Relaxed structures from a DFT study of interstitial Cl in Nb2O5 (C2/c)

They can include metastable forms and reference structures, such as a clean host or a free molecule. Learned potentials proposed many of the starting structures, and made any amorphous part.

A periodic cell (ClNb20O50, charge -1), relaxed in r2SCAN:
71
Lattice="6.3972 -7.3394 0.0298 -7.8231 -2.4465 5.3619 -4.9713 -7.3394 -5.4214" pbc="T T T"
Nb -0.639 -13.471 -4.142
Nb -3.62 -11.075 -4.108
O -5.272 -6.872 -4.084
Nb -3.503 -6.092 -4.101
O -1.613 -15.009 -3.364
O -1.778 -10.12 -3.369
O -4.329 -9.408 -3.007
O 2.152 -11.95 -2.875
O -0.675 -12.41 -2.659
O -7.067 -10.121 -2.556
O -0.698 -7.585 -2.514
O -3.422 -11.645 -2.18
O -3.218 -6.963 -2.037
O 3.114 -9.372 -1.948
O -5.915 -12.688 -1.368
Nb -1.542 -11.009 -1.448
Nb 2.078 -10.919 -1.361
O 0.297 -10.261 -1.432
Nb -4.26 -8.504 -1.44
Nb -1.429 -6.032 -1.351
Nb 2.166 -6.01 -1.365
Nb -4.035 -13.381 -1.261
Nb -7.777 -8.646 -1.332
O -6.044 -7.774 -1.337
O 0.373 -5.317 -1.347
O -8.785 -11.869 -0.711
O -2.476 -9.413 -0.739
O 3.978 -6.946 -0.69
O -2.463 -4.499 -0.728
O -2.135 -12.694 -0.624
O -9.048 -7.462 -0.529
O -5.079 -14.906 -0.235
O -4.948 -10.07 -0.241
O 1.501 -7.576 -0.207
O -4.929 -5.17 -0.208
O 1.44 -2.647 -0.173
O -7.767 -14.385 0.085
O -7.64 -9.631 0.184
O -1.474 -7.04 0.16
O -1.435 -2.104 0.207
O -10.275 -10.085 0.618
O -3.968 -2.799 0.649
O -3.936 -7.709 0.669
O 2.461 -5.21 0.669
O -4.038 -12.593 0.844
Cl -0.886 -11.202 0.911
O -0.408 -4.454 1.206
Nb -5.02 -10.986 1.337
Nb -2.128 -8.617 1.325
O -6.763 -6.814 1.287
Nb -4.93 -6.184 1.318
Nb -8.565 -6.135 1.286
Nb -2.179 -3.69 1.28
O -6.761 -11.825 1.376
Nb -8.527 -11.068 1.35
Nb 1.593 -8.471 1.375
O -0.232 -8.866 1.509
O -3.24 -10.098 2.041
O -9.54 -7.678 2.001
O -3.128 -5.257 1.977
O -5.742 -9.459 2.463
O 0.974 -6.89 2.572
O -5.564 -4.693 2.592
O -2.168 -7.584 2.824
O -8.616 -5.244 2.92
O -4.582 -2.135 3.309
O -4.618 -6.971 3.351
O -1.052 -10.256 3.95
Nb -2.849 -10.985 4.009
Nb -2.72 -6 4.004
Nb -5.642 -3.612 4.051

A periodic cell (ClNb20O50, charge +1), relaxed in r2SCAN:
71
Lattice="6.3972 -7.3394 0.0298 -7.8231 -2.4465 5.3619 -4.9713 -7.3394 -5.4214" pbc="T T T"
Nb -0.689 -13.449 -4.106
Nb -3.587 -11.079 -4.105
O -5.337 -6.926 -4.114
Nb -3.577 -6.175 -4.096
O -1.695 -15.024 -3.39
O -1.753 -10.141 -3.425
O -4.298 -9.514 -2.957
O 2.159 -11.995 -2.89
O -0.698 -12.487 -2.574
O -7.1 -10.057 -2.556
O -0.704 -7.639 -2.499
O -3.224 -11.837 -2.053
O 3.161 -9.443 -2.015
O -3.237 -6.992 -2.036
O 0.389 -10.225 -1.584
Nb -1.433 -10.844 -1.541
Nb -4.236 -13.383 -1.373
O -6.032 -12.676 -1.396
Nb 2.152 -10.979 -1.372
Nb -7.809 -8.53 -1.374
Nb -4.284 -8.521 -1.435
O -6.053 -7.759 -1.376
Nb 2.134 -6.064 -1.384
O 0.34 -5.352 -1.355
Nb -1.435 -6.099 -1.334
O -2.491 -9.398 -0.779
O -2.467 -14.347 -0.7
O -8.829 -11.852 -0.714
O 3.935 -6.987 -0.692
O -2.458 -4.552 -0.711
O -4.973 -14.956 -0.223
O -4.97 -10.058 -0.237
O 1.426 -7.62 -0.219
O -5 -5.146 -0.193
O 1.422 -2.725 -0.189
O -1.392 -12.196 -0.03
O -7.796 -14.383 0.135
O -7.792 -9.477 0.192
O -1.419 -7.085 0.194
O -1.442 -2.183 0.159
O -10.334 -10.157 0.642
O -3.918 -12.585 0.668
O -3.947 -7.693 0.664
O 2.448 -5.258 0.676
O -3.971 -2.804 0.653
Cl -0.75 -10.815 0.861
O -6.751 -11.788 1.259
Nb -8.502 -11.011 1.299
Nb -4.974 -11.042 1.298
Nb -8.588 -6.279 1.323
Nb -4.975 -6.156 1.334
O -0.386 -4.465 1.314
Nb -2.156 -3.711 1.331
Nb -2.226 -8.558 1.356
Nb 1.582 -8.503 1.353
O -6.753 -6.887 1.353
O -0.282 -9.08 1.589
O -3.245 -10.102 2.023
O -9.567 -7.773 1.974
O -3.156 -5.259 1.99
O -5.733 -9.519 2.461
O 0.777 -6.98 2.502
O -5.616 -4.663 2.57
O -8.557 -5.169 2.776
O -2.173 -7.605 2.881
O -4.644 -6.986 3.366
O -4.624 -2.082 3.387
Nb -2.87 -10.979 4.019
O -1.073 -10.267 4.006
Nb -2.847 -6.028 4.031
Nb -5.667 -3.595 4.058

A periodic cell (ClNb20O50, charge +3), relaxed in r2SCAN:
71
Lattice="6.3972 -7.3394 0.0298 -7.8231 -2.4465 5.3619 -4.9713 -7.3394 -5.4214" pbc="T T T"
Nb -0.783 -13.547 -4.152
Nb -3.649 -11.12 -4.11
O -5.37 -6.895 -4.074
Nb -3.609 -6.171 -4.059
O -1.754 -10.082 -3.493
O -1.781 -15.083 -3.407
O -4.252 -9.548 -2.922
O 2.109 -11.983 -2.793
O -0.915 -12.423 -2.733
O -7.123 -10.128 -2.521
O -0.74 -7.657 -2.468
O -3.236 -11.821 -2.031
O 3.162 -9.401 -2.032
O -3.268 -6.994 -2.009
Nb -1.482 -10.683 -1.686
Nb -7.875 -8.56 -1.46
O -6.064 -7.863 -1.508
Nb -4.183 -13.406 -1.364
Nb 2.221 -10.87 -1.352
O 0.332 -10.268 -1.353
Nb -4.291 -8.556 -1.4
O -5.962 -12.638 -1.294
Nb 1.998 -6.243 -1.261
Nb -1.49 -6.133 -1.303
O 0.286 -5.379 -1.329
O -2.378 -14.298 -0.703
O -8.839 -11.849 -0.709
O -2.456 -9.422 -0.657
O 3.895 -7.009 -0.683
Cl -6.35 -5.567 -0.705
O -2.551 -4.572 -0.671
O -4.989 -10.061 -0.237
O 1.34 -7.736 -0.192
O 1.373 -2.747 -0.191
O -4.93 -14.895 -0.149
O -1.144 -12.035 0.009
O -5.006 -5.183 -0.003
O -7.794 -14.411 0.174
O -7.783 -9.418 0.184
O -1.462 -7.082 0.244
O -1.478 -2.205 0.174
O -3.801 -12.519 0.664
O -10.347 -10.118 0.654
O -4.006 -7.721 0.695
O 2.354 -5.306 0.668
O -4 -2.849 0.696
Nb -8.483 -10.902 1.246
O -6.751 -11.768 1.315
Nb -4.97 -11.024 1.301
O -0.43 -4.502 1.312
Nb -2.205 -3.738 1.349
O -0.4 -9.381 1.41
Nb 1.364 -8.667 1.424
Nb -2.159 -8.601 1.413
Nb -8.615 -6.228 1.391
O -6.746 -6.866 1.468
Nb -4.922 -6.42 1.785
O -3.184 -10.139 2.024
O -9.586 -7.712 2.028
O -3.207 -5.293 2.065
O -5.705 -9.5 2.459
O 0.702 -7.066 2.533
O -5.702 -4.635 2.525
O -8.537 -5.142 2.844
O -2.177 -7.581 2.923
O -4.676 -2.097 3.379
O -4.698 -7.038 3.561
Nb -2.811 -10.956 4.06
O -1.068 -10.201 4.099
Nb -2.741 -6.017 4.131
Nb -5.702 -3.676 4.063

A periodic cell (ClNb20O50, charge +5), relaxed in r2SCAN:
71
Lattice="6.3972 -7.3394 0.0298 -7.8231 -2.4465 5.3619 -4.9713 -7.3394 -5.4214" pbc="T T T"
Cl -4.734 -8.964 -4.592
Nb -0.649 -13.479 -4.02
Nb -3.485 -6.01 -3.978
O -5.284 -6.796 -3.896
Nb -3.491 -11.465 -3.777
O -1.7 -15.015 -3.39
O -1.915 -10.135 -3.349
O -4.541 -9.437 -3.171
O 2.133 -11.859 -2.866
O -0.817 -12.43 -2.525
O -7.158 -10.075 -2.522
O -0.733 -7.593 -2.504
O 3.188 -9.363 -2.036
O -3.232 -6.959 -2.015
O -3.325 -11.828 -1.913
O -6.001 -7.773 -1.379
Nb 2.17 -6.107 -1.448
Nb -1.359 -5.963 -1.393
O 0.41 -5.31 -1.375
Nb -4.326 -13.537 -1.303
O -6.071 -12.695 -1.35
Nb -1.369 -10.882 -1.323
Nb 2.187 -10.898 -1.307
O 0.386 -10.174 -1.304
Nb -7.793 -8.496 -1.34
Nb -4.212 -8.314 -1.062
O -2.472 -14.307 -0.691
O -9.009 -11.906 -0.714
O -2.445 -9.353 -0.7
O 3.986 -6.981 -0.679
O -2.388 -4.44 -0.69
O -4.991 -10.083 -0.359
O -5.044 -15.03 -0.262
O 1.438 -7.625 -0.286
O -4.934 -5.095 -0.165
O 1.153 -2.647 0.064
O -7.847 -14.401 0.187
O -1.422 -11.883 0.218
O -7.906 -9.522 0.154
O -1.4 -6.951 0.194
O -1.174 -1.993 0.399
O 2.443 -5.321 0.62
O -3.983 -12.593 0.679
O -10.426 -10.12 0.658
O -3.976 -7.641 0.689
O -3.8 -2.717 0.656
O -6.861 -11.791 1.238
Nb -5.114 -11.067 1.179
Nb -8.651 -11.044 1.349
Nb 1.529 -8.488 1.299
Nb -1.953 -8.448 1.29
O -6.794 -6.886 1.269
Nb -8.544 -6.048 1.29
O -0.262 -9.273 1.404
Nb -5.1 -6.038 1.392
O -0.36 -4.446 1.357
Nb -2.221 -3.8 1.42
O -3.109 -10.077 1.878
O -9.555 -7.666 1.987
O -3.199 -5.274 2.057
O -5.642 -9.516 2.361
O 0.77 -6.92 2.435
O -5.758 -4.569 2.517
O -2.127 -7.603 2.9
O -8.539 -5.182 2.903
O -4.67 -6.977 3.343
O -4.661 -1.993 3.336
Nb -2.909 -10.759 3.624
Nb -5.58 -3.478 3.993
O -1.092 -10.304 4.08
Nb -2.877 -6.087 4.074

A periodic cell (ClNb20O50, charge +2, atomic moments summing to 0.9 μB), relaxed in r2SCAN:
71
Lattice="6.3972 -7.3394 0.0298 -7.8231 -2.4465 5.3619 -4.9713 -7.3394 -5.4214" pbc="T T T"
Nb -0.697 -13.445 -4.092
Nb -3.609 -11.083 -4.12
O -5.355 -6.941 -4.115
Nb -3.601 -6.184 -4.09
O -1.722 -15.02 -3.397
O -1.74 -10.136 -3.446
O -4.281 -9.523 -2.959
O 2.15 -11.999 -2.886
O -7.103 -10.056 -2.551
O -0.69 -12.51 -2.535
O -0.696 -7.647 -2.486
O -3.222 -11.856 -2.075
O 3.174 -9.433 -2.029
O -3.231 -7.002 -2.021
Nb -1.43 -10.808 -1.625
O 0.391 -10.222 -1.567
Nb -4.239 -13.392 -1.384
O -6.026 -12.668 -1.376
Nb 2.166 -10.971 -1.379
Nb -7.805 -8.517 -1.392
Nb -4.28 -8.532 -1.433
O -6.045 -7.762 -1.392
Nb 2.154 -6.058 -1.376
O 0.35 -5.364 -1.394
Nb -1.431 -6.095 -1.33
O -2.455 -9.409 -0.766
O -2.467 -14.34 -0.704
O -8.829 -11.832 -0.712
O 3.946 -6.992 -0.698
O -2.46 -4.551 -0.713
O -4.971 -14.953 -0.207
O -4.952 -10.064 -0.245
O 1.425 -7.617 -0.22
O -5.002 -5.125 -0.183
O 1.422 -2.727 -0.201
O -1.479 -12.172 0.002
O -7.808 -14.372 0.163
O -7.781 -9.448 0.195
O -1.393 -7.06 0.22
O -1.441 -2.183 0.169
O -10.335 -10.157 0.644
O -3.909 -12.596 0.673
O -3.955 -7.688 0.668
O 2.447 -5.261 0.673
O -3.981 -2.798 0.655
Cl -0.755 -10.913 0.856
O -6.745 -11.774 1.255
Nb -8.49 -10.963 1.284
Nb -4.971 -11.048 1.29
Nb 1.551 -8.505 1.349
O -6.761 -6.856 1.319
Nb -4.979 -6.137 1.345
O -0.397 -4.474 1.295
Nb -2.167 -3.712 1.339
Nb -2.244 -8.466 1.373
Nb -8.618 -6.32 1.352
O -0.331 -9.172 1.526
O -3.143 -10.131 1.962
O -9.585 -7.808 1.991
O -3.152 -5.262 2.001
O -5.642 -9.51 2.452
O 0.718 -7.019 2.501
O -5.617 -4.642 2.558
O -8.562 -5.2 2.792
O -2.158 -7.597 2.931
O -4.643 -6.969 3.374
O -4.633 -2.073 3.386
Nb -2.863 -10.986 4.034
O -1.07 -10.265 4.007
Nb -2.847 -6.007 4.062
Nb -5.67 -3.579 4.069

A periodic cell (ClNb20O50, charge +4, atomic moments summing to 0.9 μB), relaxed in r2SCAN:
71
Lattice="6.3972 -7.3394 0.0298 -7.8231 -2.4465 5.3619 -4.9713 -7.3394 -5.4214" pbc="T T T"
Nb -0.757 -13.558 -4.148
Nb -3.654 -11.116 -4.108
O -5.371 -6.905 -4.077
Nb -3.596 -6.172 -4.07
O -1.728 -10.105 -3.517
O -1.765 -15.069 -3.409
O -4.227 -9.551 -2.906
O 2.12 -11.971 -2.829
O -0.769 -12.416 -2.63
O -7.114 -10.123 -2.533
O -0.753 -7.686 -2.453
O -3.188 -11.823 -2.041
O 3.164 -9.394 -2.032
O -3.266 -6.995 -2.013
Nb -1.493 -10.626 -1.698
Nb -7.878 -8.586 -1.465
O -6.072 -7.826 -1.496
Nb -4.17 -13.4 -1.373
Nb 2.215 -10.869 -1.379
Nb -4.297 -8.538 -1.391
O -5.949 -12.641 -1.297
O 0.333 -10.283 -1.349
Nb -1.491 -6.146 -1.29
O 0.288 -5.38 -1.341
Nb 1.996 -6.247 -1.239
O -2.343 -14.282 -0.709
O -8.835 -11.847 -0.722
O 3.912 -6.99 -0.652
Cl -6.546 -5.686 -0.661
O -2.588 -4.598 -0.668
O -2.455 -9.395 -0.635
O -4.892 -14.905 -0.161
O -4.984 -10.048 -0.23
O 1.348 -7.738 -0.183
O -5.135 -5.296 -0.204
O 1.378 -2.756 -0.205
O -1.159 -11.992 0.022
O -7.794 -14.394 0.206
O -7.775 -9.406 0.194
O -1.493 -2.207 0.167
O -1.456 -7.071 0.267
O -10.342 -10.126 0.646
O -3.805 -12.525 0.673
O -4.008 -7.702 0.701
O 2.388 -5.295 0.708
O -4.028 -2.884 0.686
Nb -8.479 -10.894 1.242
O -6.747 -11.76 1.314
Nb -4.973 -11.009 1.31
O -0.431 -4.503 1.301
Nb -2.206 -3.734 1.329
O -0.407 -9.373 1.416
Nb 1.359 -8.686 1.427
Nb -2.166 -8.589 1.425
O -6.751 -6.824 1.404
Nb -8.659 -6.23 1.417
Nb -4.908 -6.389 1.796
O -3.184 -10.136 2.037
O -9.587 -7.733 2.041
O -3.216 -5.29 2.048
O -5.705 -9.494 2.477
O 0.718 -7.067 2.534
O -5.699 -4.606 2.476
O -2.186 -7.577 2.945
O -8.531 -5.153 2.868
O -4.674 -2.097 3.378
O -4.708 -7.031 3.548
Nb -2.807 -10.947 4.057
O -1.062 -10.205 4.107
Nb -2.729 -6.019 4.145
Nb -5.703 -3.695 4.054

A periodic cell (ClNb20O50, charge +3), relaxed in r2SCAN:
71
Lattice="6.3972 -7.3394 0.0298 -7.8231 -2.4465 5.3619 -4.9713 -7.3394 -5.4214" pbc="T T T"
Nb -0.744 -13.721 -4.444
Nb -3.521 -11.138 -4.066
O -5.355 -6.854 -4.067
Nb -3.526 -6.119 -4.075
O -1.751 -15.045 -3.463
O -1.694 -10.227 -3.398
O -4.179 -9.505 -2.92
O 2.184 -11.932 -2.84
O -0.717 -12.735 -2.504
O -7.016 -9.99 -2.543
O -0.758 -7.637 -2.483
O -3.194 -11.871 -2.05
O 3.172 -9.361 -2.061
O -3.28 -6.945 -1.995
O -6.141 -7.728 -1.552
Cl -6.132 -6.093 -1.494
Nb -4.259 -13.408 -1.387
Nb -1.477 -10.877 -1.358
O 0.363 -10.345 -1.393
Nb -8.07 -8.701 -1.427
Nb -4.148 -8.59 -1.378
Nb 2.06 -6.058 -1.443
O 0.32 -5.3 -1.425
O -6.01 -12.65 -1.331
Nb 2.225 -10.885 -1.337
Nb -1.455 -6.07 -1.336
O 3.966 -6.993 -0.816
O -2.414 -14.323 -0.731
O -8.853 -11.843 -0.701
O -2.433 -9.348 -0.703
O -2.401 -4.468 -0.703
O -5.042 -9.989 -0.27
O 1.407 -7.604 -0.284
O -4.946 -14.954 -0.229
O 1.395 -2.754 -0.163
O -4.8 -5.038 -0.033
O -1.444 -11.93 0.123
O -1.406 -2.126 0.139
O -7.835 -14.379 0.231
O -7.851 -9.49 0.177
O -1.428 -7 0.221
O -3.919 -12.57 0.638
O -10.361 -10.145 0.676
O -3.936 -7.666 0.684
O 2.454 -5.303 0.655
O -3.914 -2.73 0.677
O -6.679 -6.834 1.23
Nb -8.503 -6.22 1.225
O -6.748 -11.746 1.306
Nb -8.544 -11.066 1.343
Nb -4.963 -11.034 1.26
O -0.391 -9.304 1.282
Nb 1.366 -8.561 1.271
Nb -2.126 -3.669 1.341
Nb -2.157 -8.529 1.415
O -0.351 -4.421 1.358
Nb -4.882 -6.13 1.465
O -3.164 -10.124 1.932
O -9.549 -7.701 1.931
O -3.109 -5.182 2.087
O -5.705 -9.471 2.392
O 0.718 -7.053 2.492
O -5.719 -4.617 2.545
O -8.474 -5.2 2.78
O -2.12 -7.584 2.96
O -4.738 -2.099 3.341
O -4.636 -6.96 3.408
Nb -2.778 -11.089 3.904
O -1.082 -10.183 4.031
Nb -2.825 -6.034 4.12
Nb -5.764 -3.695 4.101

A periodic cell (ClNb48O120, charge -1), relaxed in r2SCAN:
169
Lattice="-12.7944 0 -0.0595 -3.5454 7.3394 -10.813 -3.5454 -7.3394 -10.813" pbc="T T T"
O -14.751 0.132 -21.459
O -17.381 -0.342 -20.998
O -7.419 0.432 -20.258
O -10.229 -0.357 -19.634
O -12.765 0.3 -19.173
O -15.607 -0.285 -18.763
O -18.127 0.351 -18.27
O -11.728 -2.036 -18.245
Nb -9.925 -1.153 -17.588
Nb -6.359 -1.182 -17.59
O -8.137 -0.437 -17.568
Nb -12.781 1.246 -17.613
Nb -16.339 1.29 -17.612
O -14.55 2.009 -17.618
O -17.369 -2.087 -16.972
O -10.953 0.37 -16.922
O -17.37 2.813 -16.941
O -13.481 -0.256 -16.495
O -7.066 -2.725 -16.394
O -7.096 2.162 -16.397
O -9.905 -2.187 -16.089
O -16.342 0.292 -16.077
O -9.922 2.716 -16.037
O -12.453 -2.796 -15.58
O -12.448 2.083 -15.564
O -6.067 -0.364 -15.518
O -15.318 -2.011 -15.024
Nb -13.553 -1.305 -14.967
O -8.831 -4.46 -14.863
Nb -10.604 -3.756 -14.943
Nb -7.044 -3.704 -14.855
Nb -17.086 -1.232 -14.921
O -8.877 0.448 -14.88
Nb -10.667 1.17 -14.883
Nb -7.098 1.184 -14.861
O -15.282 2.891 -14.935
Nb -17.063 3.63 -14.901
Nb -13.495 3.605 -14.909
O -5.253 -2.812 -14.187
O -11.708 -0.36 -14.217
O -5.284 2.076 -14.201
O -11.678 4.514 -14.239
O -14.252 0.352 -13.852
O -14.081 -4.599 -13.692
O -7.782 -2.178 -13.712
O -7.793 2.744 -13.726
O -14.224 5.124 -13.736
O -10.619 -2.671 -13.481
O -17.027 -5.162 -13.397
O -17.04 -0.286 -13.367
O -10.641 2.159 -13.353
O -17.043 4.606 -13.362
O -13.37 -1.929 -13.052
O -13.173 2.792 -12.875
O -6.748 -4.534 -12.819
O -6.789 0.364 -12.823
O -6.756 5.275 -12.822
Nb -11.482 -1.259 -12.291
O -9.629 -0.529 -12.272
Nb -14.207 1.233 -12.269
Nb -11.334 -6.219 -12.17
Nb -7.79 -6.04 -12.186
O -9.594 -5.353 -12.172
O -15.872 -2.94 -12.193
Nb -7.842 -1.18 -12.179
Nb -4.982 1.272 -12.154
O -15.987 1.983 -12.212
Nb -11.373 3.703 -12.199
Nb -7.789 3.736 -12.191
O -9.579 4.437 -12.176
Nb -14.184 6.131 -12.217
Nb -4.951 6.184 -12.168
Nb -14 -3.649 -12.129
Nb -4.862 -3.589 -12.149
O -12.432 0.323 -11.578
O -12.104 -2.957 -11.487
O -5.951 -2.076 -11.522
O -5.972 2.833 -11.52
O -12.391 5.232 -11.535
O -12.629 -5.062 -11.359
O -14.925 -0.289 -11.067
O -8.469 2.172 -11.066
O -15.048 -5.15 -11.045
O -8.452 -2.765 -11.017
O -14.913 4.611 -11.041
O -8.478 7.052 -11.029
O -11.408 2.721 -10.676
O -4.963 -4.615 -10.632
O -4.988 0.295 -10.616
O -4.935 5.199 -10.624
O -13.883 2.08 -10.173
O -7.487 -5.281 -10.123
O -7.525 -0.381 -10.147
O -7.464 4.536 -10.142
O -14.004 -2.84 -10.021
Cl -10.836 -1.511 -9.955
Nb -5.645 -6.157 -9.475
Nb -14.893 -6.144 -9.545
O -10.316 -4.405 -9.515
Nb -12.124 -3.721 -9.54
Nb -8.491 -3.75 -9.472
O -3.935 -1.989 -9.458
Nb -5.713 -1.284 -9.489
Nb -14.953 -1.231 -9.499
Nb -12.111 1.173 -9.499
Nb -8.401 1.264 -9.485
O -3.885 2.898 -9.461
Nb -14.893 3.613 -9.516
Nb -5.646 3.673 -9.477
Nb -12.059 6.057 -9.472
Nb -8.499 6.077 -9.491
O -10.225 0.827 -9.363
O -10.268 5.311 -9.442
O -13.101 -5.267 -8.797
O -6.677 -2.843 -8.825
O -13.181 -0.332 -8.804
O -6.64 2.102 -8.809
O -13.106 4.52 -8.838
O -2.82 -4.631 -8.274
O -2.89 0.296 -8.283
O -9.099 2.846 -8.346
O -2.834 5.174 -8.307
O -9.091 -2.244 -8.198
O -12.136 2.172 -7.976
O -5.644 -5.185 -7.931
O -12.192 -2.825 -7.907
O -5.701 -0.287 -7.942
O -5.653 4.633 -7.935
O -14.606 2.819 -7.463
O -8.164 -4.563 -7.442
O -14.652 -2.059 -7.428
O -8.189 0.385 -7.428
O -11.011 -0.507 -6.867
Nb -6.392 -3.655 -6.768
Nb -2.831 -3.634 -6.751
O -4.616 -2.912 -6.758
Nb -12.807 -1.239 -6.807
Nb -6.36 1.237 -6.765
Nb -12.787 3.722 -6.796
Nb -9.191 3.749 -6.788
O -11.002 4.43 -6.81
Nb -9.198 -1.151 -6.744
Nb -2.8 1.269 -6.74
O -4.592 1.993 -6.735
O -7.384 -2.096 -6.092
O -13.807 0.352 -6.142
O -7.39 2.805 -6.121
O -9.939 -2.707 -5.597
O -3.541 -0.279 -5.587
O -9.903 2.17 -5.637
O -12.768 2.717 -5.273
O -12.792 -2.151 -5.225
O -6.363 0.266 -5.223
O -8.882 -0.358 -4.754
O -2.516 -2.81 -4.696
O -2.489 2.084 -4.704
O -5.295 -2.02 -4.059
Nb -7.079 -1.322 -4.094
Nb -3.52 -1.251 -4.05
O -11.675 0.48 -4.092
Nb -13.472 1.181 -4.109
Nb -9.887 1.205 -4.086
O -1.708 -0.365 -3.391
O -8.079 2.069 -3.399
O -4.243 0.284 -2.897
O -7.058 -0.348 -2.546
O -9.578 0.255 -2.121
O -12.412 -0.443 -1.41
O -2.427 0.374 -0.704

A periodic cell (ClNb48O120, charge +1), relaxed in r2SCAN:
169
Lattice="-12.7944 0 -0.0595 -3.5454 7.3394 -10.813 -3.5454 -7.3394 -10.813" pbc="T T T"
O -17.437 -0.365 -20.977
O -7.471 0.421 -20.282
O -10.267 -0.352 -19.625
O -12.789 0.288 -19.141
O -15.628 -0.293 -18.751
O -18.16 0.357 -18.271
O -11.75 -2.052 -18.24
Nb -9.957 -1.163 -17.57
Nb -6.398 -1.172 -17.562
O -8.169 -0.436 -17.576
Nb -16.354 1.24 -17.58
Nb -12.785 1.271 -17.606
O -14.576 1.991 -17.603
O -17.366 2.799 -16.962
O -17.381 -2.068 -16.949
O -10.982 0.377 -16.925
O -13.504 -0.281 -16.454
O -7.097 -2.728 -16.409
O -7.092 2.172 -16.417
O -9.938 -2.164 -16.051
O -16.34 0.274 -16.042
O -9.922 2.752 -16.044
O -12.467 -2.802 -15.557
O -12.466 2.091 -15.564
O -6.076 -0.362 -15.518
O -8.87 -4.453 -14.881
Nb -10.652 -3.726 -14.901
Nb -7.083 -3.733 -14.886
O -15.301 -2.016 -14.926
Nb -17.085 -1.266 -14.893
Nb -13.535 -1.284 -14.932
O -8.878 0.474 -14.928
Nb -10.642 1.238 -14.926
Nb -7.09 1.195 -14.881
O -15.275 2.899 -14.908
Nb -17.06 3.632 -14.915
Nb -13.494 3.632 -14.903
O -11.696 -0.352 -14.254
O -5.288 -2.821 -14.201
O -5.289 2.089 -14.207
O -11.681 4.53 -14.225
O -14.233 0.283 -13.783
O -14.204 -4.613 -13.743
O -7.784 -2.191 -13.716
O -7.807 2.736 -13.721
O -14.207 5.174 -13.742
O -17.044 -5.174 -13.384
O -10.65 -2.706 -13.398
O -17.061 -0.282 -13.361
O -10.659 2.174 -13.363
O -17.048 4.63 -13.389
O -13.18 -2.074 -12.894
O -13.185 2.811 -12.863
O -6.775 -4.538 -12.829
O -6.784 0.362 -12.835
O -6.769 5.269 -12.837
Nb -11.372 -1.059 -12.381
O -9.557 -0.435 -12.407
Nb -14.234 1.274 -12.254
Nb -11.362 -6.091 -12.194
Nb -7.806 -6.076 -12.191
O -9.59 -5.337 -12.179
Nb -14.193 -3.618 -12.213
Nb -4.974 -3.638 -12.155
O -15.98 -2.905 -12.212
Nb -7.787 -1.197 -12.196
Nb -4.993 1.277 -12.157
O -16.01 2.013 -12.222
Nb -11.376 3.723 -12.192
Nb -7.794 3.737 -12.196
O -9.59 4.441 -12.184
Nb -14.194 6.167 -12.215
Nb -4.965 6.189 -12.181
O -12.439 0.385 -11.617
O -12.426 -4.571 -11.533
O -5.993 -2.086 -11.51
O -6.003 2.826 -11.508
O -12.397 5.255 -11.535
O -14.923 -0.264 -11.062
O -14.928 -5.167 -11.036
O -8.534 -2.7 -10.987
O -8.509 2.176 -11.045
O -14.926 4.628 -11.05
O -8.522 7.065 -11.019
O -11.338 -2.423 -10.874
O -11.373 2.716 -10.667
O -11.366 -7.054 -10.644
O -4.967 -4.62 -10.622
O -4.986 0.291 -10.622
O -4.95 5.2 -10.635
O -13.868 -2.798 -10.174
O -13.898 2.103 -10.175
O -7.49 -5.256 -10.137
O -7.51 -0.349 -10.137
O -7.486 4.545 -10.139
Cl -10.693 -1.045 -9.976
Nb -14.952 -6.185 -9.524
Nb -5.7 -6.157 -9.458
Nb -12.135 -3.834 -9.488
Nb -8.502 -3.728 -9.467
O -3.906 -1.989 -9.466
Nb -14.918 -1.256 -9.53
Nb -5.686 -1.257 -9.463
Nb -12.17 1.248 -9.489
Nb -8.356 1.287 -9.47
O -3.899 2.913 -9.463
Nb -14.921 3.666 -9.506
Nb -5.655 3.699 -9.481
O -10.305 5.352 -9.49
Nb -12.087 6.083 -9.485
Nb -8.52 6.081 -9.485
O -10.296 -4.433 -9.447
O -10.227 0.714 -9.26
O -13.124 -5.32 -8.824
O -6.686 -2.817 -8.817
O -13.182 -0.303 -8.82
O -6.654 2.116 -8.8
O -13.114 4.54 -8.84
O -2.83 -4.628 -8.3
O -2.869 0.278 -8.304
O -9.165 2.817 -8.336
O -2.848 5.186 -8.293
O -9.137 -2.218 -8.219
O -12.11 -2.727 -8.034
O -12.125 2.192 -7.956
O -5.668 -5.172 -7.925
O -5.682 -0.271 -7.927
O -5.671 4.646 -7.93
O -14.603 -2.09 -7.483
O -14.605 2.82 -7.469
O -8.18 -4.548 -7.431
O -8.166 0.381 -7.405
Nb -6.387 -3.608 -6.783
Nb -2.821 -3.633 -6.77
O -4.604 -2.896 -6.771
Nb -12.805 -1.192 -6.814
O -11.005 -0.492 -6.836
Nb -2.82 1.263 -6.771
O -4.598 2 -6.75
Nb -12.815 3.747 -6.778
Nb -9.222 3.738 -6.776
O -11.019 4.44 -6.795
Nb -9.194 -1.149 -6.737
Nb -6.378 1.261 -6.727
O -13.812 0.356 -6.152
O -7.389 -2.077 -6.087
O -7.412 2.815 -6.116
O -9.939 -2.71 -5.607
O -3.545 -0.281 -5.609
O -9.936 2.165 -5.639
O -12.785 -2.181 -5.285
O -12.791 2.734 -5.264
O -6.365 0.285 -5.193
O -2.514 -2.807 -4.724
O -8.9 -0.359 -4.729
O -2.509 2.075 -4.719
O -5.314 -2.002 -4.054
Nb -7.094 -1.278 -4.054
Nb -3.532 -1.261 -4.076
O -11.714 0.455 -4.112
Nb -13.498 1.186 -4.109
Nb -9.934 1.196 -4.094
O -1.733 -0.358 -3.4
O -8.134 2.083 -3.416
O -4.261 0.279 -2.911
O -7.095 -0.29 -2.517
O -9.623 0.357 -2.053
O -12.431 -0.432 -1.411
O -2.455 0.368 -0.704
